Relaxed structures: RuFe2Ni

A uniaxial stress strained RuFe2Ni along [001]. Positive strain is tensile. The atoms and the rest of the lattice relaxed, so that the only stress is the imposed one.

RuFe2Ni (P4/mmm), +1% uniaxial strain along [001], spin-polarized, relaxed in PBEsol (VASP):
{"group": "P4/mmm", "cell": {"a": 2.97, "c": 5.249}, "sites": [["Fe", "2g", 0, 0, 0.2322], ["Ni", "1c", 0.5, 0.5, 0], ["Ru", "1d", 0.5, 0.5, 0.5]]}

RuFe2Ni (P4/mmm), +2% uniaxial strain along [001], spin-polarized, relaxed in PBEsol (VASP):
{"group": "P4/mmm", "cell": {"a": 2.96, "c": 5.301}, "sites": [["Fe", "2g", 0, 0, 0.2325], ["Ni", "1c", 0.5, 0.5, 0], ["Ru", "1d", 0.5, 0.5, 0.5]]}

RuFe2Ni (P4/mmm), +3% uniaxial strain along [001], spin-polarized, relaxed in PBEsol (VASP):
{"group": "P4/mmm", "cell": {"a": 2.949, "c": 5.353}, "sites": [["Fe", "2g", 0, 0, 0.2327], ["Ni", "1c", 0.5, 0.5, 0], ["Ru", "1d", 0.5, 0.5, 0.5]]}

RuFe2Ni (P4/mmm), +3% uniaxial strain along [001], other dimensions held, spin-polarized, relaxed in PBEsol (VASP):
{"group": "P4/mmm", "cell": {"a": 2.98, "c": 5.353}, "sites": [["Fe", "2g", 0, 0, 0.2339], ["Ni", "1c", 0.5, 0.5, 0], ["Ru", "1d", 0.5, 0.5, 0.5]]}
